Relaxed structures: HfTi2VSi4

In HfTi2VSi4, every Hf atom was replaced by Zr, Nb or Ta. Each began in the structure of HfTi2VSi4, and the atoms and the lattice relaxed within its symmetry.

NbTi2VSi4 (Pmmm), unstable to distortion according to a learned potential, relaxed in PBEsol (GPAW):
{"group": "Pmmm", "cell": {"a": 3.484, "b": 4.342, "c": 7.513}, "sites": [["Nb", "1b", 0.5, 0, 0], ["Si", "2q", 0, 0, 0.2532], ["Si", "2t", 0.5, 0.5, 0.2461], ["Ti", "1d", 0.5, 0, 0.5], ["Ti", "1g", 0, 0.5, 0.5], ["V", "1e", 0, 0.5, 0]]}

TaTi2VSi4 (Pmm2), held on the lattice of HfTi2VSi4, relaxed in PBEsol (GPAW):
{"group": "Pmm2", "cell": {"a": 3.572, "b": 7.379, "c": 4.521}, "sites": [["Si", "2g", 0, 0.2534, 0.5828], ["Si", "2h", 0.5, 0.2451, 0.0515], ["Ta", "1c", 0.5, 0, 0.5232], ["Ti", "1b", 0, 0.5, 0.0486], ["Ti", "1d", 0.5, 0.5, 0.5398], ["V", "1a", 0, 0, 0.0257]]}
